Relaxed structures: Sn3PtS4Se4

One point defect at a time was put into Sn3PtS4Se4: Sn-on-Se antisite (site 4 of 4); Pt vacancy. The perfect cell has 48 atoms. Its lattice was held, and the atoms relaxed.

Sn3PtS4Se4 (P3m1), relaxed in rVV10:
{"group": "P3m1", "cell": {"a": 3.797, "c": 22.978}, "sites": [["Pt", "1a", 0, 0, 0.7467], ["S", "1b", "1/3", "2/3", 0.1825], ["S", "1b", "1/3", "2/3", 0.6965], ["S", "1c", "2/3", "1/3", 0.5851], ["S", "1c", "2/3", "1/3", 0.7971], ["Se", "1b", "1/3", "2/3", 0.449], ["Se", "1b", "1/3", "2/3", 0.9138], ["Se", "1c", "2/3", "1/3", 0.0573], ["Se", "1c", "2/3", "1/3", 0.3187], ["Sn", "1a", 0, 0, 0.2471], ["Sn", "1a", 0, 0, 0.5207], ["Sn", "1a", 0, 0, 0.9856]]}

A neutral Sn-on-Se antisite (site 4 of 4) in Sn3PtS4Se4 (P3m1), 48-atom cell, relaxed in rVV10:
48
Lattice="7.593 0 0 -3.7965 6.5757 0 0 0 22.9777" pbc="T T T"
Sn 0.018 0.007 0.045
Sn 5.52 3.184 0.316
Sn 1.758 3.371 0.696
Sn 0.005 6.408 0.696
Se -0.15 2.105 2.019
Se -2.046 5.389 2.019
Se 3.699 2.132 2.135
Se 2.058 5.568 2.12
S 1.914 1.101 4.716
S 5.721 1.117 4.725
S 0.022 4.393 4.709
S 3.831 4.391 4.725
Pt 0.025 0.011 5.877
Pt 3.819 0.009 5.87
Pt -1.872 3.3 5.881
Pt 1.921 3.298 5.87
S 0.029 2.203 7.029
S 3.818 2.201 7.031
S -1.871 5.494 7.029
S 1.917 5.487 7.025
S 1.93 1.111 9.525
S 5.726 1.118 9.524
S 0.022 4.393 9.524
S 3.835 4.395 9.524
Sn 0.032 0.015 11.006
Sn 3.829 0.015 11.003
Sn -1.866 3.303 11.016
Sn 1.931 3.304 11.003
Se 1.927 5.493 12.643
Se 0.035 2.21 12.658
Se 3.831 2.209 12.66
Se -1.862 5.496 12.658
Se 5.774 1.062 15.534
Se 0.115 4.447 15.527
Se 3.81 4.465 15.534
Se 1.957 1.126 15.599
Sn -1.835 3.321 17.035
Sn 3.876 0.028 17.213
Sn 1.965 3.338 17.213
Sn 0.058 0.03 17.258
S 1.949 5.505 18.744
S 0.145 2.178 18.844
S 3.828 2.207 18.76
S -1.835 5.607 18.844
Sn 2.062 1.187 20.498
Se 5.211 0.937 21.677
Se 3.421 4.039 21.677
Se -0.146 4.296 21.757

A neutral Pt vacancy in Sn3PtS4Se4 (P3m1), 48-atom cell, spin-polarized, relaxed in rVV10:
{"group": "P3m1", "cell": {"a": 7.593, "c": 22.978}, "sites": [["Pt", "3d", 0.3341, 0.167, 0.2519], ["S", "1a", 0, 0, 0.3034], ["S", "1a", 0, 0, 0.8185], ["S", "1c", "2/3", "1/3", 0.2004], ["S", "1c", "2/3", "1/3", 0.401], ["S", "3d", 0.0003, 0.5002, 0.8187], ["S", "3d", 0.1547, 0.3094, 0.1988], ["S", "3d", 0.1684, 0.3367, 0.4055], ["S", "3d", 0.5088, 0.0175, 0.3024], ["Se", "1a", 0, 0, 0.106], ["Se", "1a", 0, 0, 0.5414], ["Se", "1c", "2/3", "1/3", 0.6818], ["Se", "1c", "2/3", "1/3", 0.9531], ["Se", "3d", 0.006, 0.503, 0.0965], ["Se", "3d", 0.1641, 0.3282, 0.9523], ["Se", "3d", 0.1667, 0.3335, 0.6817], ["Se", "3d", 0.5012, 0.0024, 0.542], ["Sn", "1b", "1/3", "2/3", 0.0214], ["Sn", "1b", "1/3", "2/3", 0.4715], ["Sn", "1b", "1/3", "2/3", 0.7536], ["Sn", "3d", 0.3322, 0.1661, 0.4693], ["Sn", "3d", 0.3333, 0.1666, 0.7536], ["Sn", "3d", 0.3361, 0.168, 0.0255]]}
